Relaxed structures: SnGeSb4Se8

In SnGeSb4Se8, every Se atom was replaced by S or Te. Each began in the structure of SnGeSb4Se8, and the atoms and the lattice relaxed within its symmetry.

SnGeSb4S8 (Cm), unstable to distortion according to a learned potential, relaxed in PBE (VASP):
{"group": "Cm", "cell": {"a": 12.539, "b": 5.554, "c": 11.46, "beta": 112.46}, "sites": [["Ge", "2a", 0.0279, 0, 0.0176], ["S", "2a", 0.008, 0.5, 0.9962], ["S", "2a", 0.0102, 0.5, 0.4898], ["S", "2a", 0.2284, 0.5, 0.8478], ["S", "2a", 0.2285, 0.5, 0.3417], ["S", "2a", 0.2306, 0, 0.1012], ["S", "2a", 0.2431, 0, 0.6122], ["S", "2a", 0.4845, 0.5, 0.2449], ["S", "2a", 0.4861, 0.5, 0.7604], ["Sb", "2a", 0.0139, 0.5, 0.7781], ["Sb", "2a", 0.0151, 0.5, 0.2713], ["Sb", "2a", 0.2495, 0.5, 0.1321], ["Sb", "2a", 0.2546, 0.5, 0.6413], ["Sn", "2a", 0.0195, 0, 0.5152]]}

SnGeSb4Te8 (Cm), relaxed in PBE (VASP):
{"group": "Cm", "cell": {"a": 13.875, "b": 6.154, "c": 12.446, "beta": 114.39}, "sites": [["Ge", "2a", 0.0224, 0, 0.0147], ["Sb", "2a", 0.0162, 0.5, 0.2721], ["Sb", "2a", 0.019, 0.5, 0.7752], ["Sb", "2a", 0.2425, 0.5, 0.1343], ["Sb", "2a", 0.2487, 0.5, 0.6393], ["Sn", "2a", 0.0195, 0, 0.511], ["Te", "2a", 0.2368, 0, 0.0909], ["Te", "2a", 0.2414, 0.5, 0.365], ["Te", "2a", 0.2443, 0.5, 0.8681], ["Te", "2a", 0.2489, 0, 0.5983], ["Te", "2a", 0.4852, 0.5, 0.2353], ["Te", "2a", 0.487, 0.5, 0.7491], ["Te", "2a", 0.4932, 0, 0.4973], ["Te", "2a", 0.4949, 0, 0.9993]]}

SnGeSb4S8 (Cm), held on the lattice of SnGeSb4Se8, relaxed in PBE (VASP):
{"group": "Cm", "cell": {"a": 13.01, "b": 5.784, "c": 11.838, "beta": 113.16}, "sites": [["Ge", "2a", 0.034, 0, 0.0113], ["S", "2a", 0.018, 0.5, 0.9922], ["S", "2a", 0.0219, 0.5, 0.4864], ["S", "2a", 0.219, 0.5, 0.839], ["S", "2a", 0.2194, 0.5, 0.3312], ["S", "2a", 0.2289, 0, 0.0921], ["S", "2a", 0.2409, 0, 0.6085], ["S", "2a", 0.4781, 0.5, 0.2624], ["S", "2a", 0.4817, 0.5, 0.7757], ["Sb", "2a", 0.0128, 0.5, 0.7809], ["Sb", "2a", 0.0143, 0.5, 0.2742], ["Sb", "2a", 0.2499, 0.5, 0.1357], ["Sb", "2a", 0.2557, 0.5, 0.6472], ["Sn", "2a", 0.0255, 0, 0.5131]]}
